Computed properties of Cs2Na2HgAs2 (R-3m)

This crystal was built from K2Na2HgAs2 (R-3m) by replacing K by Cs.

How was it computed?
The geometry is from HSE06 (our DFT code, 420 eV cutoff) under symmetry constraints. Single-point runs followed with G0W0@HSE06 (VASP). Values from r2SCAN (our DFT code) and PBEsol+SOC (our DFT code) follow a separate relaxation.

Computing times, on virtual CPUs of a shared AMD EPYC server
Method | k-points | One run
HSE06 (our DFT code) | 5×5×5 | 36 s on 4 CPUs
r2SCAN (our DFT code) | 5×5×5 | 40 s on 1 CPU
PBEsol+SOC (our DFT code) | 5×5×5 | 45 s on 1 CPU
mBEEF (VASP) | 5×5×5 | not given
LAK (VASP) | 5×5×5 | not given
DD-r2SCANH (VASP) | 3×3×3 | not given
G0W0@HSE06 (VASP) | 3×3×3 | not given
evGW@r2SCAN (VASP) | 3×3×3 | not given
One run is the wall time to compute the 7-atom cell from scratch, at fixed geometry with those k-points, plus any analysis of its bands, orbitals and charges, which differs between methods. One run of DD-r2SCANH (VASP) leaves out the run for its permittivity.

The G0W0@HSE06 gap is rough, as its basis and k-mesh aren't fully converged.

Where are the atoms?
Trigonal, R-3m (No. 166, hexagonal axes), with a = 5.463 Å, c = 31.703 Å
Na 6c (0, 0, 0.3873)
Cs 6c (0, 0, 0.2064)
As 6c (0, 0, 0.0782)
Hg 3a (0, 0, 0)

What does the calculation predict?
Band gap (eV): HSE06 gives 1.25, G0W0@HSE06 gives 1.70, r2SCAN gives 1.02, PBEsol+SOC gives 0.71
Formation energy (eV/atom): HSE06 gives −0.426, r2SCAN gives −0.485, PBEsol+SOC gives −0.379
Volume per atom (Å³): HSE06 gives 39.02, r2SCAN gives 38.36, PBEsol+SOC gives 36.91
Bulk modulus (GPa): PBEsol+SOC gives 15
Harmonic-mean electron mass (m_e): r2SCAN gives 0.300, PBEsol+SOC gives 0.278
Shear modulus (GPa): PBEsol+SOC gives 3

evGW@r2SCAN tends to overestimate gaps. The self-consistent evGW@r2SCAN in the program VASP gives a band gap of 1.81 eV.

What is known of its stability?
At 0 K, HSE06 finds no imaginary vibration at the zone centre, though local-orbital LDA in the program SIESTA finds almost no stiffness against one strain.